Relaxed structures: Mg2C3

In Mg2C3, one Mg atom in 16 was replaced by In or Pb. All runs used one cell of 40 atoms, in which the atoms and the lattice relaxed.

Mg2C3 (Pnnm), relaxed in r2SCAN0 (VASP):
{"group": "Pnnm", "cell": {"a": 5.249, "b": 6.365, "c": 3.704}, "sites": [["C", "2a", 0, 0, 0], ["C", "4g", 0.2067, 0.1169, 0], ["Mg", "4g", 0.1074, 0.2908, 0.5]]}

In substituting for Mg in Mg2C3 (Pnnm), 1 in 16, relaxed in r2SCAN (our DFT code):
40
Lattice="-5.2618 6.4055 0 -5.336 -6.4659 0 5.2989 0.0302 7.4444" pbc="T T T"
Mg -7.399 -1.433 0
Mg -2.103 -1.411 0
C -9.556 -0.861 0
C -4.224 -0.818 0
C -0.105 -0.11 0
C -5.286 -0.035 0
C -1.138 0.709 0
C -6.316 0.803 0
In -8.522 1.274 0
Mg -3.245 1.32 0
C -3.748 -3.969 1.912
C -6.868 -2.509 1.857
C -1.555 -2.465 1.904
Mg -4.757 -1.9 1.884
Mg -5.827 1.869 1.895
Mg -0.555 1.869 1.861
C -3.718 2.457 1.863
C -2.626 3.206 1.866
Mg -4.713 4.534 1.879
C -2.651 -3.197 1.95
Mg -3.235 -5.11 3.745
Mg -2.091 -1.347 3.74
C -4.195 -0.76 3.723
C 1.104 -0.729 3.721
C -5.292 -0.019 3.725
C 0.007 0.011 3.72
C -6.392 0.717 3.723
C -1.093 0.748 3.721
Mg -3.198 1.326 3.699
Mg -2.054 5.089 3.704
Mg -0.528 1.899 5.549
C -3.71 2.467 5.532
C -2.614 3.239 5.494
C -1.518 3.971 5.54
Mg -0.592 -4.567 5.583
C -2.663 -3.23 5.579
C -1.569 -2.479 5.587
Mg -4.751 -1.901 5.565
Mg 0.542 -1.87 5.56
C 1.581 2.487 5.581

In substituting for Mg in Mg2C3 (Pnnm), 1 in 16, relaxed in PBEsol (our DFT code):
40
Lattice="-5.2716 6.3886 0 -5.3411 -6.4448 0 5.3063 0.0281 7.4143" pbc="T T T"
Mg -7.404 -1.434 0
Mg -2.112 -1.4 0
C -9.552 -0.833 0
C -4.229 -0.803 0
C -0.093 -0.085 0
C -5.305 -0.031 0
C -1.149 0.71 0
C -6.352 0.793 0
In -8.526 1.269 0
Mg -3.251 1.325 0
C -3.751 -3.969 1.882
C -2.651 -3.189 1.927
C -6.869 -2.503 1.851
C -1.553 -2.454 1.891
Mg -4.762 -1.895 1.876
Mg -5.836 1.863 1.89
Mg -0.555 1.863 1.856
C -3.734 2.453 1.858
C -2.632 3.196 1.862
Mg -4.721 4.526 1.871
Mg -3.239 -5.094 3.726
Mg -2.093 -1.343 3.726
C -4.195 -0.759 3.708
C 1.111 -0.731 3.707
C -5.3 -0.02 3.71
C 0.007 0.008 3.704
C -6.407 0.716 3.71
C -1.101 0.745 3.705
Mg -3.204 1.323 3.688
Mg -2.058 5.074 3.688
Mg -4.755 -1.891 5.544
Mg 0.544 -1.867 5.538
Mg -0.53 1.891 5.524
C -3.716 2.448 5.532
C -2.616 3.227 5.487
C -1.518 3.963 5.523
Mg -0.59 -4.554 5.558
C -2.667 -3.22 5.552
C -1.563 -2.475 5.563
C 1.572 2.481 5.557

In substituting for Mg in Mg2C3 (Pnnm), 1 in 16, relaxed in r2SCAN+rVV10 (our DFT code):
40
Lattice="-5.2587 6.3872 0 -5.3335 -6.4479 0 5.2961 0.0303 7.4177" pbc="T T T"
Mg -7.393 -1.429 0
Mg -2.104 -1.408 0
C -9.544 -0.853 0
C -4.22 -0.813 0
C -0.103 -0.108 0
C -5.286 -0.035 0
C -1.141 0.705 0
C -6.321 0.797 0
In -8.517 1.272 0
Mg -3.243 1.317 0
C -3.748 -3.959 1.902
C -2.649 -3.189 1.942
C -6.861 -2.504 1.851
C -1.552 -2.458 1.897
Mg -4.755 -1.895 1.878
Mg -5.824 1.862 1.889
Mg -0.554 1.863 1.854
C -3.719 2.451 1.856
C -2.625 3.196 1.859
Mg -4.71 4.522 1.872
Mg -3.234 -5.095 3.732
Mg -2.089 -1.344 3.727
C -4.189 -0.757 3.711
C 1.107 -0.726 3.707
C -5.289 -0.02 3.712
C 0.007 0.011 3.706
C -6.392 0.714 3.71
C -1.096 0.744 3.708
Mg -3.197 1.322 3.686
Mg -2.052 5.074 3.69
Mg -4.748 -1.896 5.546
Mg 0.541 -1.864 5.54
Mg -0.528 1.893 5.529
C -3.711 2.459 5.515
C -2.611 3.229 5.476
C -1.514 3.959 5.521
Mg -0.591 -4.555 5.564
C -2.662 -3.221 5.559
C -1.565 -2.473 5.567
C 1.577 2.481 5.562

In substituting for Mg in Mg2C3 (Pnnm), 1 in 16, relaxed in HSE06 (VASP):
40
Lattice="-5.2518 6.3955 0 -5.3425 -6.4694 0 5.2971 0.037 7.4436" pbc="T T T"
Mg -7.404 -1.446 0
Mg -2.107 -1.415 0
C -9.55 -0.867 0
C -4.232 -0.818 0
C -0.102 -0.11 0
C -5.291 -0.037 0
C -1.135 0.703 0
C -6.323 0.792 0
In -8.52 1.273 0
Mg -3.236 1.317 0
C -3.745 -3.971 1.917
C -6.874 -2.519 1.857
C -1.562 -2.465 1.906
Mg -4.764 -1.91 1.886
Mg -5.817 1.864 1.893
Mg -0.541 1.869 1.86
C -3.709 2.451 1.861
C -2.622 3.2 1.865
Mg -4.713 4.524 1.874
C -2.651 -3.199 1.952
Mg -3.236 -5.111 3.747
Mg -2.095 -1.35 3.742
C -4.197 -0.767 3.723
C 1.1 -0.73 3.72
C -5.29 -0.027 3.724
C 0.007 0.01 3.72
C -6.384 0.711 3.722
C -1.087 0.747 3.721
Mg -3.191 1.321 3.697
Mg -2.05 5.083 3.702
C -3.699 2.461 5.527
C -2.606 3.233 5.492
C -1.517 3.968 5.537
Mg -0.586 -4.563 5.584
C -2.667 -3.233 5.579
C -1.577 -2.482 5.587
Mg -4.759 -1.908 5.57
Mg 0.533 -1.873 5.558
Mg -0.52 1.901 5.551
C 1.588 2.488 5.583

Pb substituting for Mg in Mg2C3 (Pnnm), 1 in 16, relaxed in r2SCAN (our DFT code):
40
Lattice="-5.3297 6.4677 0 -5.2782 -6.4259 0 5.304 -0.0209 7.593" pbc="T T T"
Mg -1.997 -1.471 0
Mg -7.401 -1.342 0
C -4.087 -0.885 0
C -9.603 -0.847 0
C -5.155 -0.117 0
C -6.204 0.696 0
C -1.038 0.802 0
Mg -3.202 1.311 0
Pb -8.579 1.541 0
C -5.378 6.393 0
C -3.741 2.449 1.826
C -1.524 -2.5 1.939
C -6.884 -2.412 1.895
Mg -5.859 1.877 1.889
C -2.674 3.227 1.86
Mg -4.747 4.55 1.941
Mg -4.766 -1.801 1.956
Mg -0.591 1.923 1.987
C -2.663 -3.14 2.167
C -3.802 -3.79 2.297
Mg -3.222 1.35 3.679
Mg -2.105 -1.339 3.812
C -4.222 -0.692 3.819
C 1.082 -0.713 3.774
C -5.325 0.041 3.808
C -0.021 0.02 3.785
C -6.429 0.773 3.784
C -1.125 0.752 3.809
Mg -2.131 5.108 3.781
Mg -3.196 -5.097 3.914
C -3.828 2.657 5.296
C -2.689 3.306 5.426
Mg -0.566 -4.523 5.606
Mg 0.538 -1.821 5.637
C -2.648 -3.22 5.733
C -1.58 -2.433 5.698
Mg -4.721 -1.897 5.652
Mg -0.555 1.856 5.704
C -1.549 3.947 5.654
C 1.563 2.428 5.767

Pb substituting for Mg in Mg2C3 (Pnnm), 1 in 16, relaxed in PBEsol (our DFT code):
40
Lattice="-5.3294 6.4539 0 -5.278 -6.4124 0 5.3037 -0.0208 7.5732" pbc="T T T"
Mg -1.998 -1.469 0
Mg -7.399 -1.337 0
C -4.089 -0.883 0
C -9.589 -0.84 0
C -5.164 -0.115 0
C -6.219 0.697 0
C -1.043 0.803 0
Mg -3.203 1.305 0
Pb -8.579 1.541 0
C -5.374 6.383 0
C -3.749 2.442 1.818
C -1.52 -2.485 1.935
C -6.879 -2.406 1.889
Mg -4.764 -1.8 1.949
Mg -5.867 1.877 1.883
C -2.675 3.219 1.854
Mg -4.743 4.542 1.936
Mg -0.591 1.916 1.978
C -2.66 -3.134 2.164
C -3.802 -3.792 2.287
Mg -3.223 1.344 3.664
Mg -2.101 -1.335 3.803
C -4.217 -0.696 3.807
C 1.087 -0.717 3.766
C -5.324 0.04 3.797
C -0.02 0.019 3.776
C -6.43 0.776 3.774
C -1.127 0.755 3.799
Mg -2.127 5.098 3.77
Mg -3.197 -5.089 3.909
C -3.827 2.641 5.286
C -2.686 3.3 5.409
Mg -0.565 -4.517 5.596
Mg -4.718 -1.891 5.637
Mg 0.54 -1.821 5.624
C -1.545 3.948 5.639
C -2.649 -3.214 5.719
C -1.575 -2.427 5.684
Mg -0.563 1.856 5.69
C 1.555 2.421 5.755

Pb substituting for Mg in Mg2C3 (Pnnm), 1 in 16, relaxed in r2SCAN+rVV10 (our DFT code):
40
Lattice="-5.3265 6.4502 0 -5.2725 -6.4065 0 5.2995 -0.0218 7.569" pbc="T T T"
Mg -1.993 -1.466 0
Mg -7.394 -1.335 0
C -4.08 -0.883 0
C -9.588 -0.84 0
C -5.15 -0.118 0
C -6.202 0.691 0
C -1.039 0.8 0
Mg -3.199 1.306 0
Pb -8.571 1.546 0
C -5.373 6.378 0
C -3.743 2.443 1.818
C -1.52 -2.492 1.934
C -6.875 -2.405 1.888
Mg -4.762 -1.793 1.949
Mg -5.857 1.872 1.883
C -2.673 3.217 1.853
Mg -4.743 4.538 1.935
Mg -0.591 1.917 1.98
C -2.66 -3.13 2.165
C -3.801 -3.778 2.293
Mg -3.22 1.346 3.664
Mg -2.103 -1.335 3.801
C -4.217 -0.689 3.807
C 1.083 -0.711 3.762
C -5.321 0.041 3.796
C -0.022 0.02 3.773
C -6.426 0.772 3.772
C -1.127 0.75 3.797
Mg -2.13 5.093 3.768
Mg -3.193 -5.083 3.905
C -3.828 2.65 5.276
C -2.687 3.298 5.404
Mg -0.564 -4.512 5.589
Mg -4.716 -1.89 5.634
Mg 0.537 -1.815 5.62
C -1.547 3.936 5.635
C -2.646 -3.211 5.716
C -1.575 -2.427 5.681
Mg -0.558 1.85 5.686
C 1.557 2.421 5.751

Pb substituting for Mg in Mg2C3 (Pnnm), 1 in 16, relaxed in r2SCAN0 (VASP):
40
Lattice="-5.3153 6.4267 0 -5.2588 -6.381 0 5.287 -0.0229 7.5743" pbc="T T T"
Mg -1.996 -1.463 0
Mg -7.377 -1.335 0
C -4.079 -0.876 0
C -9.561 -0.82 0
C -5.142 -0.115 0
C -6.19 0.687 0
C -1.034 0.796 0
Mg -3.189 1.305 0
Pb -8.544 1.55 0
C -5.359 6.361 0
C -3.731 2.437 1.817
C -1.521 -2.484 1.934
C -6.86 -2.399 1.89
Mg -5.838 1.864 1.884
C -2.667 3.205 1.853
Mg -4.738 4.526 1.933
Mg -4.753 -1.786 1.954
Mg -0.585 1.907 1.986
C -2.654 -3.12 2.167
C -3.786 -3.763 2.301
Mg -3.208 1.343 3.663
Mg -2.102 -1.333 3.805
C -4.211 -0.684 3.81
C 1.077 -0.707 3.764
C -5.309 0.041 3.799
C -0.022 0.018 3.776
C -1.12 0.744 3.8
C -6.408 0.767 3.774
Mg -2.131 5.071 3.769
Mg -3.18 -5.061 3.911
C -3.815 2.64 5.273
C -2.683 3.284 5.407
Mg -0.556 -4.496 5.588
Mg -4.71 -1.877 5.641
Mg 0.534 -1.809 5.62
C -1.549 3.92 5.64
C -2.639 -3.198 5.721
C -1.573 -2.422 5.684
Mg -0.551 1.841 5.691
C 1.556 2.414 5.757

Pb substituting for Mg in Mg2C3 (Pnnm), 1 in 16, relaxed in HSE06 (VASP):
40
Lattice="-5.3302 6.4582 0 -5.2759 -6.4142 0 5.3031 -0.022 7.5951" pbc="T T T"
Mg -2.005 -1.473 0
Mg -7.402 -1.339 0
C -4.094 -0.88 0
C -9.595 -0.833 0
C -5.158 -0.114 0
C -6.209 0.692 0
C -1.032 0.804 0
Mg -3.193 1.31 0
Pb -8.572 1.548 0
C -5.374 6.39 0
C -3.739 2.447 1.823
C -1.528 -2.495 1.94
C -6.884 -2.409 1.896
Mg -5.853 1.875 1.886
C -2.674 3.222 1.859
Mg -4.755 4.546 1.94
Mg -4.77 -1.8 1.959
Mg -0.585 1.92 1.991
C -2.663 -3.137 2.169
C -3.797 -3.786 2.302
Mg -3.216 1.347 3.675
Mg -2.11 -1.336 3.816
C -4.225 -0.69 3.82
C 1.078 -0.712 3.776
C -5.324 0.041 3.808
C -0.021 0.019 3.787
C -6.424 0.772 3.785
C -1.121 0.75 3.81
Mg -2.137 5.1 3.779
Mg -3.188 -5.089 3.92
C -3.824 2.65 5.293
C -2.69 3.299 5.426
Mg -0.558 -4.517 5.604
Mg 0.533 -1.822 5.636
C -2.647 -3.214 5.736
C -1.581 -2.431 5.699
Mg -4.727 -1.891 5.655
Mg -0.55 1.853 5.709
C -1.555 3.942 5.655
C 1.564 2.425 5.772
